Relaxed structures: Hf2ZrTiO8

In Hf2ZrTiO8, a fraction x of the Hf atoms was replaced by Ge. Every composition used one cell of 12 atoms with 2 of these sites, and the atoms and the lattice relaxed.

Hf2ZrTiO8 (C222), relaxed in PBEsol+U (our DFT code):
{"group": "C222", "cell": {"a": 5.568, "b": 10.348, "c": 5.575}, "sites": [["Hf", "4k", 0.25, 0.25, 0.7545], ["O", "4g", 0, 0.1962, 0], ["O", "4h", 0, 0.2971, 0.5], ["O", "8l", 0.2436, 0.0436, 0.7588], ["Ti", "2a", 0, 0, 0], ["Zr", "2c", 0, 0.5, 0.5]]}

Hf2ZrTiO8 (C222), relaxed in r2SCAN+D3(BJ) (our DFT code):
{"group": "C222", "cell": {"a": 5.564, "b": 10.337, "c": 5.574}, "sites": [["Hf", "4k", 0.25, 0.25, 0.7552], ["O", "4g", 0, 0.1965, 0], ["O", "4h", 0, 0.2968, 0.5], ["O", "8l", 0.2427, 0.043, 0.7597], ["Ti", "2a", 0, 0, 0], ["Zr", "2c", 0, 0.5, 0.5]]}

HfGeZrTiO8 (P2), relaxed in PBEsol (VASP):
{"group": "P2", "cell": {"a": 5.427, "b": 5.445, "c": 5.724, "beta": 117.82}, "sites": [["Ge", "1b", 0, 0.7535, 0.5], ["Hf", "1d", 0.5, 0.2436, 0.5], ["O", "2e", 0.1875, 0.7606, 0.8905], ["O", "2e", 0.1968, 0.9879, 0.4106], ["O", "2e", 0.2802, 0.5114, 0.5791], ["O", "2e", 0.2888, 0.2406, 0.0923], ["Ti", "1a", 0, 0.9957, 0], ["Zr", "1c", 0.5, 0.5063, 0]]}

HfGeZrTiO8 (P2), relaxed in PBEsol+U (our DFT code):
{"group": "P2", "cell": {"a": 5.446, "b": 5.464, "c": 5.718, "beta": 117.94}, "sites": [["Ge", "1b", 0, 0.7534, 0.5], ["Hf", "1d", 0.5, 0.2444, 0.5], ["O", "2e", 0.1883, 0.7595, 0.8903], ["O", "2e", 0.1964, 0.9878, 0.4103], ["O", "2e", 0.2799, 0.5121, 0.5785], ["O", "2e", 0.2889, 0.2411, 0.0906], ["Ti", "1a", 0, 0.9949, 0], ["Zr", "1c", 0.5, 0.5061, 0]]}

HfGeZrTiO8 (P2), relaxed in r2SCAN+D3(BJ) (our DFT code):
{"group": "P2", "cell": {"a": 5.428, "b": 5.45, "c": 5.7, "beta": 117.82}, "sites": [["Ge", "1b", 0, 0.753, 0.5], ["Hf", "1d", 0.5, 0.2425, 0.5], ["O", "2e", 0.1872, 0.7609, 0.8906], ["O", "2e", 0.1968, 0.9864, 0.4129], ["O", "2e", 0.278, 0.5127, 0.5769], ["O", "2e", 0.2874, 0.2405, 0.0898], ["Ti", "1a", 0, 0.9955, 0], ["Zr", "1c", 0.5, 0.508, 0]]}

HfGeZrTiO8 (P2), relaxed in PBE (CP2K):
{"group": "P2", "cell": {"a": 5.475, "b": 5.491, "c": 5.806, "beta": 117.82}, "sites": [["Ge", "1b", 0, 0.7545, 0.5], ["Hf", "1d", 0.5, 0.2441, 0.5], ["O", "2e", 0.1873, 0.7602, 0.8908], ["O", "2e", 0.1972, 0.99, 0.409], ["O", "2e", 0.2832, 0.51, 0.5817], ["O", "2e", 0.2909, 0.2402, 0.0964], ["Ti", "1a", 0, 0.9957, 0], ["Zr", "1c", 0.5, 0.505, 0]]}

Ge2ZrTiO8 (C222), relaxed in PBEsol (VASP):
{"group": "C222", "cell": {"a": 5.313, "b": 9.972, "c": 5.32}, "sites": [["Ge", "4k", 0.25, 0.25, 0.755], ["O", "4g", 0, 0.2073, 0], ["O", "4h", 0, 0.2869, 0.5], ["O", "8l", 0.2426, 0.0597, 0.7605], ["Ti", "2a", 0, 0, 0], ["Zr", "2c", 0, 0.5, 0.5]]}

Ge2ZrTiO8 (C222), relaxed in PBEsol+U (our DFT code):
{"group": "C222", "cell": {"a": 5.331, "b": 9.926, "c": 5.337}, "sites": [["Ge", "4k", 0.25, 0.25, 0.7546], ["O", "4g", 0, 0.2078, 0], ["O", "4h", 0, 0.2862, 0.5], ["O", "8l", 0.2436, 0.0593, 0.7597], ["Ti", "2a", 0, 0, 0], ["Zr", "2c", 0, 0.5, 0.5]]}

Ge2ZrTiO8 (C222), relaxed in r2SCAN+D3(BJ) (our DFT code):
{"group": "C222", "cell": {"a": 5.305, "b": 9.875, "c": 5.313}, "sites": [["Ge", "4k", 0.25, 0.25, 0.7553], ["O", "4g", 0, 0.2099, 0], ["O", "4h", 0, 0.2845, 0.5], ["O", "8l", 0.2425, 0.0595, 0.7607], ["Ti", "2a", 0, 0, 0], ["Zr", "2c", 0, 0.5, 0.5]]}

Ge2ZrTiO8 (C222), relaxed in PBE (CP2K):
{"group": "C222", "cell": {"a": 5.384, "b": 10.113, "c": 5.393}, "sites": [["Ge", "4k", 0.25, 0.25, 0.7555], ["O", "4g", 0, 0.2055, 0], ["O", "4h", 0, 0.2888, 0.5], ["O", "8l", 0.2427, 0.0592, 0.7605], ["Ti", "2a", 0, 0, 0], ["Zr", "2c", 0, 0.5, 0.5]]}
